Relaxed structures: Sn2GeSi5

In Sn2GeSi5, every Sn atom was replaced by C or Pb. Each began in the structure of Sn2GeSi5, and the atoms and the lattice relaxed within its symmetry.

Sn2GeSi5 (Cmm2), relaxed in LAK (VASP):
{"group": "Cmm2", "cell": {"a": 8.167, "b": 8.199, "c": 5.857}, "sites": [["Ge", "2a", 0, 0, 0.9746], ["Si", "2b", 0, 0.5, 0.9738], ["Si", "4c", 0.25, 0.25, 0.5256], ["Si", "4e", 0, 0.2535, 0.7472], ["Sn", "4d", 0.2475, 0.5, 0.253]]}

C2GeSi5 (Cmm2), relaxed in r2SCAN (VASP):
{"group": "Cmm2", "cell": {"a": 6.883, "b": 6.97, "c": 5.035}, "sites": [["C", "4e", 0, 0.2573, 0.7438], ["Ge", "2a", 0, 0, 0.9616], ["Si", "2b", 0, 0.5, 0.9508], ["Si", "4c", 0.25, 0.25, 0.5448], ["Si", "4d", 0.244, 0.5, 0.2552]]}

C2GeSi5 (Cmm2), relaxed in PBE (VASP):
{"group": "Cmm2", "cell": {"a": 6.869, "b": 7.039, "c": 5.071}, "sites": [["C", "4e", 0, 0.258, 0.744], ["Ge", "2a", 0, 0, 0.9584], ["Si", "2b", 0, 0.5, 0.9477], ["Si", "4c", 0.25, 0.25, 0.5454], ["Si", "4d", 0.2433, 0.5, 0.2576]]}

Pb2GeSi5 (Cmm2), relaxed in LAK (VASP):
{"group": "Cmm2", "cell": {"a": 8.252, "b": 8.305, "c": 6.018}, "sites": [["Ge", "2a", 0, 0, 0.9654], ["Pb", "4d", 0.2482, 0.5, 0.2532], ["Si", "2b", 0, 0.5, 0.9648], ["Si", "4c", 0.25, 0.25, 0.5346], ["Si", "4e", 0, 0.2541, 0.7471]]}

Pb2GeSi5 (Cmm2), held on the lattice of Sn2GeSi5, relaxed in r2SCAN (VASP):
{"group": "Cmm2", "cell": {"a": 8.088, "b": 8.11, "c": 5.781}, "sites": [["Ge", "2a", 0, 0, 0.9678], ["Pb", "4d", 0.247, 0.5, 0.2529], ["Si", "2b", 0, 0.5, 0.9667], ["Si", "4c", 0.25, 0.25, 0.5321], ["Si", "4e", 0, 0.2524, 0.7477]]}

Pb2GeSi5 (Cmm2), held on the lattice of Sn2GeSi5, relaxed in PBE (VASP):
{"group": "Cmm2", "cell": {"a": 8.147, "b": 8.178, "c": 5.828}, "sites": [["Ge", "2a", 0, 0, 0.9663], ["Pb", "4d", 0.2468, 0.5, 0.2533], ["Si", "2b", 0, 0.5, 0.9651], ["Si", "4c", 0.25, 0.25, 0.5335], ["Si", "4e", 0, 0.2529, 0.7474]]}
